Computed properties of ZnSb2P2I2 (R3m)

This crystal was modelled from ZnIn2P2Br2 (R3m; itself made from ZnIn2S4 by substitution) by replacing Br by I, then replacing In by Sb.

Method
The geometry is from rVV10 (our DFT code, 420 eV cutoff) under symmetry constraints.

Computing times, on virtual CPUs of a shared Intel Xeon (Granite Rapids) server
Method | k-points | One run
rVV10 (our DFT code) | 9×9×9 | 2.9 min on 8 CPUs
r2SCAN (our DFT code) | 9×9×9 | 5.7 min on 8 CPUs
One run is the wall time to compute the 14-atom cell from scratch, at fixed geometry with those k-points, plus any analysis of its bands, orbitals and charges, which differs between methods.

A machine-learned potential finds that this structure, once disturbed, distorts and gains at least 100 meV per atom. The density of states is a broadened average over interpolated bands, and can be 20% or more from the value at the Fermi level itself. The formation energy's elemental references include the I2 molecule and orthorhombic P. The geometry comes from the rVV10 functional, which tends to make lattice constants too large, by up to about 3%.

Properties
Property | rVV10
Formation energy (eV/atom) | −0.101
Volume per atom (Å³) | 30.47
Density of states within 0.4 eV of E_F (states/eV per atom) | 0.43

It has no band gap in rVV10, and the states at the Fermi level are mainly P p, Sb p and I p. Local-orbital LDA in the program SIESTA disagrees on the volume per atom, giving 28.06 Å³.

Structure
The crystal is trigonal (R3m). Its primitive cell in POSCAR format:
ZnSb2P2I2
1.0
-3.9997 0 0
1.9999 -3.4639 0
1.9999 1.1546 30.7894
P Zn I Sb
4 2 4 4
Direct
0.9285 0.4642 0.3927
0.4059 0.7029 0.1088
0.0777 0.5389 0.6166
0.0105 0.0053 0.0158
0.0279 0.5139 0.5418
0.3516 0.6758 0.0274
0.2788 0.6394 0.9182
0.8272 0.9136 0.7408
0.3289 0.1645 0.4934
0.154 0.077 0.2309
0.232 0.116 0.348
0.8957 0.9478 0.8435
0.7684 0.3842 0.1526
0.4406 0.2203 0.661